Relaxed structures: ZnB2CrO6

One point defect at a time was put into ZnB2CrO6: B vacancy; Zn-on-Cr antisite; B-on-Zn antisite. The perfect cell has 40 atoms. Its lattice was held, and the atoms relaxed.

ZnB2CrO6 (R-3), spin-polarized, relaxed in r2SCAN:
{"group": "R-3", "cell": {"a": 4.608, "c": 14.335}, "sites": [["B", "6c", 0, 0, 0.2445], ["Cr", "3b", 0, 0, 0.5], ["O", "18f", 0.0205, 0.3084, 0.2451], ["Zn", "3a", 0, 0, 0]]}

ZnB2CrO6 (R-3), spin-polarized, relaxed in PBEsol:
{"group": "R-3", "cell": {"a": 4.612, "c": 14.202}, "sites": [["B", "6c", 0, 0, 0.2443], ["Cr", "3b", 0, 0, 0.5], ["O", "18f", 0.0216, 0.3096, 0.2451], ["Zn", "3a", 0, 0, 0]]}

A neutral B vacancy in ZnB2CrO6 (R-3), 40-atom cell, spin-polarized, relaxed in r2SCAN:
{"group": "R3", "cell": {"a": 9.217, "c": 14.335}, "sites": [["B", "3a", 0, 0, 0.7601], ["B", "9b", 0.1648, 0.3337, 0.576], ["B", "9b", 0.1663, 0.3345, 0.0877], ["Cr", "3a", 0, 0, 0.4973], ["Cr", "9b", 0.17, 0.8211, 0.8399], ["O", "9b", 0.011, 0.6531, 0.7528], ["O", "9b", 0.012, 0.1899, 0.0898], ["O", "9b", 0.0183, 0.3399, 0.5786], ["O", "9b", 0.0192, 0.158, 0.7573], ["O", "9b", 0.0237, 0.8444, 0.5761], ["O", "9b", 0.1623, 0.6834, 0.5761], ["O", "9b", 0.17, 0.6857, 0.908], ["O", "9b", 0.1765, 0.4884, 0.0843], ["Zn", "3a", 0, 0, 0.9989], ["Zn", "9b", 0.1714, 0.3479, 0.3401]]}

A neutral B vacancy in ZnB2CrO6 (R-3), 40-atom cell, spin-polarized, relaxed in PBEsol:
{"group": "R3", "cell": {"a": 9.225, "c": 14.202}, "sites": [["B", "3a", 0, 0, 0.7601], ["B", "9b", 0.1648, 0.3336, 0.5758], ["B", "9b", 0.1662, 0.3344, 0.0878], ["Cr", "3a", 0, 0, 0.4971], ["Cr", "9b", 0.1699, 0.8212, 0.84], ["O", "9b", 0.0115, 0.1895, 0.0898], ["O", "9b", 0.0117, 0.6539, 0.7528], ["O", "9b", 0.0182, 0.3405, 0.5785], ["O", "9b", 0.0193, 0.1584, 0.7571], ["O", "9b", 0.0237, 0.8449, 0.576], ["O", "9b", 0.1623, 0.6831, 0.5759], ["O", "9b", 0.1688, 0.6849, 0.909], ["O", "9b", 0.1769, 0.4887, 0.084], ["Zn", "3a", 0, 0, 0.999], ["Zn", "9b", 0.1714, 0.347, 0.3398]]}

A neutral Zn-on-Cr antisite in ZnB2CrO6 (R-3), 40-atom cell, spin-polarized, relaxed in r2SCAN:
{"group": "R-3", "cell": {"a": 9.217, "c": 14.335}, "sites": [["B", "6c", 0, 0, 0.2434], ["B", "18f", 0.0009, 0.4968, 0.7538], ["Cr", "9d", 0, 0.5, 0.5], ["O", "18f", 0.0083, 0.1856, 0.0878], ["O", "18f", 0.0114, 0.6524, 0.758], ["O", "18f", 0.0125, 0.155, 0.7567], ["O", "18f", 0.0212, 0.8355, 0.5869], ["Zn", "3a", 0, 0, 0], ["Zn", "3b", 0, 0, 0.5], ["Zn", "9e", 0, 0.5, 0]]}

A neutral Zn-on-Cr antisite in ZnB2CrO6 (R-3), 40-atom cell, spin-polarized, relaxed in PBEsol:
{"group": "R-3", "cell": {"a": 9.225, "c": 14.202}, "sites": [["B", "6c", 0, 0, 0.2429], ["B", "18f", 0.0006, 0.4956, 0.7537], ["Cr", "9d", 0, 0.5, 0.5], ["O", "18f", 0.0065, 0.1848, 0.0883], ["O", "18f", 0.0131, 0.6527, 0.7587], ["O", "18f", 0.0142, 0.156, 0.7573], ["O", "18f", 0.0208, 0.8352, 0.5883], ["Zn", "3a", 0, 0, 0], ["Zn", "3b", 0, 0, 0.5], ["Zn", "9e", 0, 0.5, 0]]}

A neutral B-on-Zn antisite in ZnB2CrO6 (R-3), 40-atom cell, spin-polarized, relaxed in r2SCAN:
40
Lattice="4.6083 2.6606 -4.7783 0 5.3212 4.7783 4.6083 -2.6606 4.7783" pbc="T T T"
O 5.325 1.509 -1.292
O 3.205 2.57 -1.288
B 4.588 2.668 -1.29
O 5.209 3.89 -1.288
Zn 4.622 0.016 0.033
Zn 6.855 3.975 0.007
O 1.531 0.224 0.902
O 6.312 0.096 1.213
B 2.227 1.436 1.211
O 3.952 4.063 1.226
O 3.829 6.449 1.231
B 6.897 1.343 1.275
O 3.569 1.369 1.288
O 6.109 2.462 1.264
O 1.504 2.578 1.321
B 4.579 5.267 1.263
O 5.94 5.388 1.267
O 8.26 1.454 1.35
Cr 2.427 6.652 2.259
Cr 4.565 2.61 2.406
Cr 9.119 2.671 2.37
Cr 6.889 6.559 2.438
O 7.481 5.209 3.441
O 5.212 1.073 3.547
O 2.979 2.829 3.545
B 6.859 3.983 3.516
O 3.048 5.229 3.473
O 3.197 -0.164 3.554
B 4.555 -0.107 3.622
O 7.655 2.859 3.559
O 5.503 3.867 3.552
B 2.392 4.035 3.558
O 5.329 -1.33 3.687
O 0.991 4.214 3.771
B 0.957 5.478 4.415
Zn 6.88 1.346 4.76
O 3.938 1.464 6.047
B 4.572 2.684 6.06
O 5.952 2.737 6.093
O 3.83 3.837 6.055

A neutral B-on-Zn antisite in ZnB2CrO6 (R-3), 40-atom cell, spin-polarized, relaxed in PBEsol:
40
Lattice="4.6123 2.6629 -4.734 0 5.3258 4.734 4.6123 -2.6629 4.734" pbc="T T T"
O 5.341 1.518 -1.284
O 3.211 2.574 -1.268
B 4.591 2.677 -1.284
O 5.216 3.907 -1.276
Zn 4.63 0.018 0.028
Zn 6.867 3.973 0.01
O 1.541 0.216 0.907
O 6.315 0.088 1.212
B 2.232 1.441 1.206
O 3.966 4.047 1.235
O 3.837 6.443 1.244
B 6.905 1.34 1.273
O 3.582 1.377 1.28
O 8.267 1.463 1.347
O 6.103 2.461 1.252
O 1.505 2.583 1.305
B 4.583 5.274 1.26
O 5.953 5.385 1.252
Cr 2.402 6.658 2.253
Cr 4.575 2.617 2.381
Cr 9.13 2.679 2.358
Cr 6.888 6.579 2.392
O 3.035 5.242 3.448
O 7.465 5.221 3.407
O 3.194 -0.159 3.523
O 5.211 1.084 3.501
O 2.997 2.829 3.508
O 7.663 2.863 3.527
O 5.495 3.857 3.511
B 2.39 4.033 3.519
B 6.864 3.99 3.476
O 5.332 -1.33 3.647
B 4.554 -0.105 3.587
O 0.986 4.205 3.727
B 0.965 5.478 4.37
Zn 6.891 1.35 4.714
O 3.949 1.455 5.995
B 4.584 2.681 5.996
O 5.964 2.739 6.004
O 3.832 3.836 5.994
